Relaxed structures: TaSe5

Hydrostatic pressure was applied to TaSe5. The atoms and the lattice relaxed at each pressure.

TaSe5 (Cmcm), relaxed in r2SCAN+D3(BJ)-ATM:
{"group": "Cmcm", "cell": {"a": 3.521, "b": 13.548, "c": 12.567}, "sites": [["Se", "4c", 0, 0.1579, 0.25], ["Se", "8f", 0, 0.2916, 0.5635], ["Se", "8f", 0, 0.4208, 0.1572], ["Ta", "4c", 0, 0.2003, 0.75]]}

TaSe5 (Cmcm), at 1.5 GPa, relaxed in r2SCAN+D3(BJ):
{"group": "Cmcm", "cell": {"a": 3.491, "b": 13.063, "c": 12.423}, "sites": [["Se", "4c", 0, 0.1532, 0.25], ["Se", "8f", 0, 0.2944, 0.5628], ["Se", "8f", 0, 0.4253, 0.156], ["Ta", "4c", 0, 0.1998, 0.75]]}

TaSe5 (Cmcm), at 1.5 GPa, relaxed in rVV10:
{"group": "Cmcm", "cell": {"a": 3.551, "b": 13.089, "c": 12.672}, "sites": [["Se", "4c", 0, 0.1493, 0.25], ["Se", "8f", 0, 0.2975, 0.5624], ["Se", "8f", 0, 0.4239, 0.1549], ["Ta", "4c", 0, 0.2015, 0.75]]}

TaSe5 (Cmcm), at 1.5 GPa, relaxed in HSE06+D3(BJ):
{"group": "Cmcm", "cell": {"a": 3.42, "b": 12.743, "c": 12.206}, "sites": [["Se", "4c", 0, 0.1502, 0.25], ["Se", "8f", 0, 0.2957, 0.5615], ["Se", "8f", 0, 0.4295, 0.1546], ["Ta", "4c", 0, 0.1985, 0.75]]}

TaSe5 (Cmcm), at 3 GPa, relaxed in r2SCAN+D3(BJ):
{"group": "Cmcm", "cell": {"a": 3.467, "b": 12.817, "c": 12.321}, "sites": [["Se", "4c", 0, 0.1505, 0.25], ["Se", "8f", 0, 0.2963, 0.5623], ["Se", "8f", 0, 0.4273, 0.1549], ["Ta", "4c", 0, 0.1996, 0.75]]}

TaSe5 (Cmcm), at 3 GPa, relaxed in rVV10:
{"group": "Cmcm", "cell": {"a": 3.517, "b": 12.832, "c": 12.571}, "sites": [["Se", "4c", 0, 0.1475, 0.25], ["Se", "8f", 0, 0.2993, 0.5618], ["Se", "8f", 0, 0.4262, 0.1528], ["Ta", "4c", 0, 0.1997, 0.75]]}

TaSe5 (Cmcm), at 3 GPa, relaxed in HSE06+D3(BJ):
{"group": "Cmcm", "cell": {"a": 3.399, "b": 12.544, "c": 12.115}, "sites": [["Se", "4c", 0, 0.1478, 0.25], ["Se", "8f", 0, 0.2974, 0.5611], ["Se", "8f", 0, 0.4309, 0.1536], ["Ta", "4c", 0, 0.1985, 0.75]]}

TaSe5 (Cmcm), at 4.5 GPa, relaxed in r2SCAN+D3(BJ):
{"group": "Cmcm", "cell": {"a": 3.445, "b": 12.394, "c": 12.023}, "sites": [["Se", "4c", 0, 0.1754, 0.25], ["Se", "8f", 0, 0.2868, 0.5651], ["Se", "8f", 0, 0.4461, 0.1336], ["Ta", "4c", 0, 0.1606, 0.75]]}

TaSe5 (Cmcm), at 4.5 GPa, relaxed in rVV10:
{"group": "Cmcm", "cell": {"a": 3.496, "b": 12.501, "c": 12.276}, "sites": [["Se", "4c", 0, 0.1731, 0.25], ["Se", "8f", 0, 0.2887, 0.5655], ["Se", "8f", 0, 0.4458, 0.1336], ["Ta", "4c", 0, 0.1617, 0.75]]}

TaSe5 (Cmcm), at 4.5 GPa, relaxed in r2SCAN+D3(BJ)-ATM:
{"group": "Cmcm", "cell": {"a": 3.449, "b": 12.433, "c": 12.043}, "sites": [["Se", "4c", 0, 0.1757, 0.25], ["Se", "8f", 0, 0.2866, 0.5651], ["Se", "8f", 0, 0.4456, 0.1338], ["Ta", "4c", 0, 0.1608, 0.75]]}

TaSe5 (Cmcm), at 4.5 GPa, relaxed in HSE06+D3(BJ):
{"group": "Cmcm", "cell": {"a": 3.397, "b": 12.072, "c": 11.813}, "sites": [["Se", "4c", 0, 0.1736, 0.25], ["Se", "8f", 0, 0.2874, 0.5647], ["Se", "8f", 0, 0.4508, 0.1316], ["Ta", "4c", 0, 0.1589, 0.75]]}
